Relaxed structures from a DFT study of Pt on Ge's site in Ge (Fd-3m); neutral

They can include metastable forms, forms that only their symmetry keeps from distorting, and reference structures, such as a clean host or a free molecule. Many lattices were held, and may come from another functional.

A supercell with the defect (63 Ge and 1 Pt atoms), relaxed in r2SCAN:
64
Lattice="0 0 11.3609 0 -11.3609 0 11.3609 0 0" pbc="T T T"
Pt 0.708 -10.653 0.714
Ge 6.39 -10.651 0.714
Ge 3.54 -7.821 0.712
Ge 9.239 -7.82 0.715
Ge 0.71 -4.971 0.714
Ge 6.391 -4.971 0.714
Ge 3.542 -2.123 0.715
Ge 9.239 -2.122 0.712
Ge 10.686 -9.268 2.098
Ge 4.965 -9.232 2.133
Ge 2.128 -6.396 2.133
Ge 7.81 -6.391 2.138
Ge 4.971 -3.551 2.138
Ge 10.652 -3.547 2.132
Ge 2.094 -0.676 2.097
Ge 7.815 -0.709 2.133
Ge 3.54 -10.654 3.545
Ge 9.239 -10.65 3.546
Ge 0.707 -7.82 3.545
Ge 0.711 -2.122 3.545
Ge 6.39 -7.812 3.553
Ge 3.55 -4.971 3.553
Ge 9.231 -4.971 3.554
Ge 6.39 -2.13 3.553
Ge 2.129 -9.232 4.969
Ge 7.81 -9.227 4.975
Ge 4.97 -6.391 4.974
Ge 10.647 -6.39 4.975
Ge 2.134 -3.552 4.974
Ge 7.811 -3.55 4.973
Ge 4.971 -0.714 4.974
Ge 10.652 -0.709 4.969
Ge 0.71 -10.651 6.394
Ge 6.39 -10.651 6.394
Ge 3.55 -7.812 6.394
Ge 9.231 -7.812 6.394
Ge 0.71 -4.971 6.394
Ge 6.391 -4.971 6.394
Ge 3.55 -2.13 6.394
Ge 9.231 -2.13 6.394
Ge 4.971 -9.228 7.814
Ge 10.652 -9.233 7.819
Ge 2.135 -6.391 7.814
Ge 7.811 -6.391 7.815
Ge 4.97 -3.55 7.814
Ge 10.647 -3.552 7.814
Ge 2.129 -0.71 7.819
Ge 7.81 -0.714 7.814
Ge 3.541 -10.65 9.243
Ge 9.239 -10.653 9.243
Ge 0.712 -7.82 9.243
Ge 6.39 -7.812 9.235
Ge 3.55 -4.971 9.235
Ge 9.231 -4.971 9.235
Ge 0.708 -2.123 9.242
Ge 6.391 -2.13 9.235
Ge 2.093 -9.269 10.69
Ge 7.816 -9.233 10.656
Ge 4.97 -6.391 10.651
Ge 10.652 -6.396 10.656
Ge 7.81 -3.551 10.651
Ge 2.129 -3.547 10.655
Ge 4.965 -0.709 10.656
Ge 10.685 -0.676 10.689

A supercell with the defect (215 Ge and 1 Pt atoms), relaxed in r2SCAN:
216
Lattice="0 0 17.0413 0 -17.0413 0 17.0413 0 0" pbc="T T T"
Ge 6.385 -16.34 0.701
Ge 12.079 -16.328 0.714
Ge 3.503 -13.543 0.716
Ge 9.232 -13.494 0.71
Ge 0.707 -10.659 0.714
Ge 6.376 -10.669 0.714
Ge 12.052 -10.632 0.718
Ge 3.551 -7.814 0.707
Ge 9.227 -7.807 0.714
Ge 14.914 -7.812 0.71
Ge 0.718 -4.967 0.701
Ge 6.401 -4.981 0.702
Ge 12.089 -4.956 0.714
Ge 3.574 -2.156 0.692
Ge 9.235 -2.13 0.706
Ge 14.963 -2.084 0.716
Pt 0.633 -16.257 0.786
Ge 14.88 -13.459 0.76
Ge 2.106 -0.688 1.974
Ge 4.969 -14.914 2.128
Ge 10.655 -14.906 2.135
Ge 2.107 -12.092 2.139
Ge 7.809 -12.073 2.13
Ge 13.458 -12.037 2.145
Ge 4.963 -9.237 2.13
Ge 10.638 -9.218 2.134
Ge 16.327 -9.234 2.135
Ge 2.129 -6.391 2.126
Ge 7.811 -6.391 2.128
Ge 13.492 -6.389 2.13
Ge 4.988 -3.567 2.124
Ge 16.334 -3.55 2.128
Ge 10.657 -3.542 2.13
Ge 7.811 -0.708 2.126
Ge 13.512 -0.687 2.138
Ge 16.299 -14.877 2.165
Ge 3.503 -16.326 3.499
Ge 9.232 -16.331 3.547
Ge 6.39 -13.491 3.55
Ge 3.541 -10.661 3.545
Ge 0.71 -7.812 3.547
Ge 6.387 -7.811 3.546
Ge 3.551 -4.968 3.54
Ge 9.232 -4.967 3.546
Ge 0.704 -2.085 3.5
Ge 6.388 -2.13 3.54
Ge 12.082 -2.121 3.545
Ge 14.88 -16.282 3.582
Ge 0.661 -13.458 3.583
Ge 12.062 -13.48 3.562
Ge 9.224 -10.646 3.552
Ge 14.9 -10.641 3.562
Ge 12.066 -7.804 3.552
Ge 14.911 -4.97 3.55
Ge 2.107 -14.903 4.95
Ge 2.132 -3.526 4.943
Ge 4.944 -0.712 4.941
Ge 7.809 -14.911 4.969
Ge 13.458 -14.896 5.004
Ge 4.963 -12.074 4.967
Ge 10.639 -12.064 4.977
Ge 16.317 -12.036 5.005
Ge 2.123 -9.235 4.97
Ge 7.803 -9.228 4.971
Ge 13.484 -9.218 4.977
Ge 4.967 -6.39 4.968
Ge 10.648 -6.383 4.971
Ge 16.331 -6.389 4.969
Ge 7.81 -3.547 4.967
Ge 13.494 -3.543 4.968
Ge 10.655 -0.703 4.97
Ge 16.323 -0.688 4.95
Ge 0.707 -16.328 6.382
Ge 6.376 -16.328 6.372
Ge 12.052 -16.323 6.409
Ge 3.541 -13.496 6.38
Ge 9.224 -13.489 6.395
Ge 14.9 -13.48 6.401
Ge 6.384 -10.652 6.389
Ge 0.703 -10.631 6.41
Ge 12.068 -10.648 6.394
Ge 3.547 -7.814 6.383
Ge 9.23 -7.81 6.389
Ge 14.909 -7.804 6.396
Ge 0.706 -4.957 6.373
Ge 6.391 -4.971 6.383
Ge 12.072 -4.964 6.389
Ge 3.545 -2.126 6.381
Ge 9.233 -2.127 6.383
Ge 14.916 -2.121 6.38
Ge 4.963 -14.912 7.805
Ge 10.638 -14.907 7.824
Ge 16.327 -14.907 7.808
Ge 2.123 -12.072 7.806
Ge 7.803 -12.07 7.813
Ge 13.484 -12.064 7.823
Ge 4.965 -9.231 7.81
Ge 10.648 -9.228 7.814
Ge 16.328 -9.217 7.824
Ge 2.131 -6.387 7.801
Ge 7.809 -6.39 7.809
Ge 13.49 -6.383 7.813
Ge 4.971 -3.551 7.802
Ge 10.651 -3.545 7.81
Ge 16.332 -3.542 7.805
Ge 2.126 -0.705 7.805
Ge 7.806 -0.711 7.801
Ge 13.491 -0.703 7.806
Ge 3.551 -16.335 9.227
Ge 9.227 -16.327 9.234
Ge 14.914 -16.331 9.229
Ge 0.71 -13.494 9.229
Ge 6.387 -13.495 9.23
Ge 12.066 -13.489 9.237
Ge 3.547 -10.658 9.228
Ge 9.23 -10.652 9.232
Ge 14.909 -10.646 9.237
Ge 0.706 -7.806 9.235
Ge 6.39 -7.814 9.227
Ge 12.072 -7.81 9.232
Ge 3.552 -4.974 9.22
Ge 9.234 -4.97 9.227
Ge 14.915 -4.967 9.23
Ge 0.714 -2.13 9.227
Ge 6.394 -2.133 9.22
Ge 12.077 -2.127 9.228
Ge 4.971 -6.394 10.647
Ge 2.133 -3.556 10.642
Ge 7.814 -3.551 10.648
Ge 4.976 -0.713 10.642
Ge 16.335 -0.709 10.65
Ge 2.129 -14.915 10.65
Ge 7.811 -14.913 10.651
Ge 13.492 -14.911 10.652
Ge 4.967 -12.073 10.651
Ge 10.648 -12.07 10.659
Ge 16.331 -12.073 10.652
Ge 2.131 -9.24 10.655
Ge 7.809 -9.232 10.652
Ge 13.49 -9.228 10.659
Ge 10.652 -6.39 10.652
Ge 16.333 -6.391 10.65
Ge 13.493 -3.547 10.651
Ge 10.66 -0.711 10.655
Ge 0.718 -16.34 12.075
Ge 6.401 -16.339 12.061
Ge 12.089 -16.327 12.086
Ge 3.551 -13.501 12.074
Ge 9.232 -13.496 12.075
Ge 14.911 -13.491 12.071
Ge 0.705 -10.668 12.085
Ge 6.391 -10.658 12.07
Ge 12.072 -10.652 12.077
Ge 3.552 -7.821 12.067
Ge 9.234 -7.814 12.071
Ge 14.915 -7.811 12.074
Ge 0.718 -4.981 12.06
Ge 6.396 -4.976 12.065
Ge 12.077 -4.971 12.07
Ge 3.562 -2.142 12.053
Ge 9.241 -2.132 12.067
Ge 14.921 -2.131 12.073
Ge 4.987 -14.918 13.475
Ge 10.657 -14.911 13.5
Ge 16.334 -14.914 13.492
Ge 2.131 -12.099 13.516
Ge 7.81 -12.074 13.495
Ge 13.494 -12.074 13.498
Ge 4.971 -9.24 13.491
Ge 10.651 -9.231 13.496
Ge 16.332 -9.236 13.499
Ge 2.133 -6.399 13.485
Ge 7.814 -6.394 13.49
Ge 13.493 -6.39 13.494
Ge 4.976 -3.556 13.485
Ge 10.659 -3.551 13.491
Ge 16.337 -3.568 13.473
Ge 2.148 -0.729 13.477
Ge 7.819 -0.713 13.486
Ge 13.52 -0.712 13.517
Ge 3.574 -16.349 14.886
Ge 9.235 -16.335 14.911
Ge 6.388 -13.501 14.911
Ge 12.082 -13.496 14.921
Ge 3.545 -10.66 14.916
Ge 9.233 -10.658 14.914
Ge 14.916 -10.661 14.92
Ge 0.714 -7.814 14.911
Ge 6.394 -7.821 14.909
Ge 12.077 -7.814 14.914
Ge 3.562 -4.988 14.899
Ge 9.241 -4.974 14.909
Ge 14.921 -4.968 14.91
Ge 0.727 -2.156 14.885
Ge 6.408 -2.142 14.899
Ge 12.08 -2.126 14.916
Ge 14.963 -16.326 14.958
Ge 0.704 -13.541 14.957
Ge 7.811 -14.915 16.333
Ge 4.944 -12.1 16.33
Ge 10.655 -12.071 16.338
Ge 2.126 -9.236 16.337
Ge 7.806 -9.24 16.33
Ge 13.491 -9.235 16.338
Ge 4.976 -6.399 16.328
Ge 10.66 -6.386 16.33
Ge 16.335 -6.392 16.333
Ge 2.148 -3.564 16.312
Ge 7.819 -3.556 16.328
Ge 13.519 -3.525 16.329
Ge 4.983 -0.729 16.312
Ge 10.657 -0.705 16.336
Ge 2.106 -15.067 16.355
Ge 13.512 -14.903 16.354
Ge 16.323 -12.091 16.354
Ge 16.488 -0.688 16.353

A supercell with the defect (63 Ge and 1 Pt atoms), relaxed in HSE06 with r2SCAN's correction to the forces for the k-mesh:
64
Lattice="0 0 11.3504 0 -11.3504 0 11.3504 0 0" pbc="T T T"
Pt 0.71 -10.642 0.709
Ge 6.385 -10.642 0.709
Ge 3.54 -7.812 0.71
Ge 9.231 -7.812 0.707
Ge 0.71 -4.967 0.709
Ge 6.385 -4.967 0.709
Ge 3.54 -2.121 0.707
Ge 9.231 -2.121 0.71
Ge 10.671 -9.252 2.098
Ge 4.962 -9.222 2.128
Ge 2.126 -6.387 2.128
Ge 7.802 -6.384 2.133
Ge 4.965 -3.546 2.133
Ge 10.641 -3.543 2.128
Ge 2.096 -0.678 2.098
Ge 7.806 -0.707 2.128
Ge 3.54 -10.641 3.538
Ge 9.231 -10.643 3.538
Ge 0.711 -7.812 3.538
Ge 6.385 -7.805 3.546
Ge 3.547 -4.967 3.546
Ge 9.223 -4.967 3.546
Ge 0.709 -2.121 3.538
Ge 6.385 -2.129 3.546
Ge 2.126 -9.222 4.963
Ge 7.802 -9.217 4.967
Ge 4.965 -6.384 4.967
Ge 10.636 -6.384 4.967
Ge 2.132 -3.546 4.967
Ge 7.803 -3.546 4.967
Ge 4.965 -0.713 4.967
Ge 10.641 -0.707 4.963
Ge 0.71 -10.642 6.384
Ge 6.385 -10.642 6.384
Ge 3.547 -7.805 6.384
Ge 9.223 -7.805 6.384
Ge 0.71 -4.967 6.384
Ge 6.385 -4.967 6.384
Ge 3.547 -2.129 6.384
Ge 9.223 -2.129 6.384
Ge 4.965 -9.217 7.804
Ge 10.641 -9.222 7.807
Ge 2.132 -6.384 7.804
Ge 7.803 -6.384 7.804
Ge 4.965 -3.546 7.804
Ge 10.636 -3.546 7.804
Ge 2.126 -0.707 7.807
Ge 7.802 -0.713 7.804
Ge 3.54 -10.643 9.229
Ge 9.231 -10.641 9.229
Ge 0.709 -7.812 9.229
Ge 6.385 -7.805 9.222
Ge 3.547 -4.967 9.222
Ge 9.223 -4.967 9.222
Ge 0.711 -2.121 9.229
Ge 6.385 -2.129 9.222
Ge 7.806 -9.222 10.643
Ge 4.965 -6.384 10.637
Ge 10.641 -6.387 10.643
Ge 2.126 -3.543 10.643
Ge 7.802 -3.546 10.637
Ge 4.962 -0.707 10.643
Ge 2.096 -9.252 10.673
Ge 10.671 -0.678 10.673

A supercell with the defect (63 Ge and 1 Pt atoms), relaxed in PBEsol with r2SCAN's correction to the forces for the k-mesh:
64
Lattice="0 0 11.4023 0 -11.4023 0 11.4023 0 0" pbc="T T T"
Pt 0.749 -10.727 0.678
Ge 6.414 -10.69 0.712
Ge 9.29 -7.866 0.705
Ge 3.566 -7.834 0.709
Ge 0.714 -4.989 0.711
Ge 6.418 -4.993 0.719
Ge 3.541 -2.115 0.729
Ge 9.258 -2.142 0.71
Ge 4.982 -9.265 2.137
Ge 10.768 -9.347 2.056
Ge 2.139 -6.415 2.138
Ge 7.851 -6.425 2.135
Ge 4.986 -3.561 2.141
Ge 10.691 -3.557 2.137
Ge 2.091 -0.665 2.136
Ge 7.839 -0.715 2.139
Ge 9.29 -10.696 3.537
Ge 0.717 -7.867 3.535
Ge 3.566 -10.694 3.568
Ge 6.422 -7.843 3.559
Ge 3.567 -4.987 3.566
Ge 9.269 -4.996 3.559
Ge 0.717 -2.141 3.568
Ge 6.411 -2.142 3.567
Ge 2.139 -9.264 4.987
Ge 7.851 -9.267 4.977
Ge 4.993 -6.416 4.985
Ge 10.692 -6.426 4.977
Ge 2.145 -3.569 5.001
Ge 7.841 -3.569 4.986
Ge 4.993 -0.72 5.002
Ge 10.689 -0.715 4.988
Ge 0.714 -10.691 6.414
Ge 6.418 -10.683 6.41
Ge 3.567 -7.836 6.414
Ge 9.269 -7.843 6.407
Ge 0.706 -4.993 6.41
Ge 6.413 -4.988 6.414
Ge 3.557 -2.132 6.425
Ge 9.261 -2.142 6.415
Ge 4.985 -9.261 7.841
Ge 10.691 -9.265 7.845
Ge 2.146 -6.401 7.834
Ge 7.841 -6.416 7.834
Ge 4.985 -3.56 7.842
Ge 10.687 -3.56 7.842
Ge 7.826 -0.721 7.834
Ge 2.128 -0.703 7.86
Ge 3.541 -10.673 9.287
Ge 9.259 -10.693 9.26
Ge 0.717 -7.834 9.262
Ge 6.411 -7.835 9.26
Ge 3.557 -4.976 9.27
Ge 9.261 -4.987 9.26
Ge 0.695 -2.113 9.289
Ge 6.402 -2.132 9.27
Ge 2.089 -9.268 10.739
Ge 7.839 -9.264 10.687
Ge 4.992 -6.4 10.682
Ge 10.689 -6.415 10.687
Ge 7.827 -3.568 10.682
Ge 2.128 -3.542 10.699
Ge 4.969 -0.703 10.699
Ge 10.689 -0.663 10.74

A supercell with the defect (63 Ge and 1 Pt atoms), relaxed in PBEsol with r2SCAN's correction to the forces for the k-mesh:
64
Lattice="0 0 11.4023 0 -11.4023 0 11.4023 0 0" pbc="T T T"
Pt 0.714 -10.691 0.712
Ge 6.415 -10.691 0.712
Ge 3.554 -7.85 0.707
Ge 9.276 -7.85 0.716
Ge 0.714 -4.989 0.712
Ge 6.415 -4.989 0.712
Ge 3.554 -2.129 0.716
Ge 9.276 -2.129 0.707
Ge 4.981 -9.265 2.137
Ge 10.733 -9.308 2.094
Ge 2.135 -6.419 2.137
Ge 7.838 -6.412 2.143
Ge 4.988 -3.563 2.143
Ge 10.69 -3.556 2.137
Ge 2.092 -0.667 2.094
Ge 7.845 -0.71 2.137
Ge 3.554 -10.695 3.552
Ge 9.276 -10.686 3.552
Ge 0.709 -7.85 3.552
Ge 6.415 -7.841 3.562
Ge 3.563 -4.99 3.562
Ge 9.266 -4.989 3.562
Ge 0.718 -2.129 3.552
Ge 6.415 -2.138 3.562
Ge 2.135 -9.265 4.983
Ge 7.838 -9.259 4.99
Ge 4.987 -6.413 4.989
Ge 10.685 -6.412 4.99
Ge 2.141 -3.563 4.99
Ge 7.839 -3.562 4.989
Ge 4.988 -0.716 4.99
Ge 10.69 -0.71 4.983
Ge 0.714 -10.691 6.413
Ge 6.415 -10.691 6.413
Ge 3.563 -7.841 6.413
Ge 9.266 -7.841 6.413
Ge 0.714 -4.989 6.413
Ge 6.415 -4.989 6.413
Ge 3.563 -2.138 6.413
Ge 9.266 -2.138 6.413
Ge 4.988 -9.259 7.839
Ge 10.69 -9.265 7.846
Ge 2.141 -6.412 7.839
Ge 7.839 -6.413 7.841
Ge 4.987 -3.562 7.841
Ge 10.685 -3.563 7.839
Ge 2.135 -0.71 7.846
Ge 7.838 -0.716 7.839
Ge 3.554 -10.686 9.274
Ge 9.276 -10.695 9.274
Ge 0.718 -7.85 9.274
Ge 6.415 -7.841 9.264
Ge 3.563 -4.989 9.264
Ge 9.266 -4.99 9.264
Ge 0.709 -2.129 9.274
Ge 6.415 -2.138 9.264
Ge 2.092 -9.308 10.735
Ge 7.845 -9.265 10.692
Ge 4.988 -6.412 10.687
Ge 10.69 -6.419 10.692
Ge 2.135 -3.556 10.692
Ge 7.838 -3.563 10.687
Ge 4.981 -0.71 10.692
Ge 10.733 -0.667 10.735
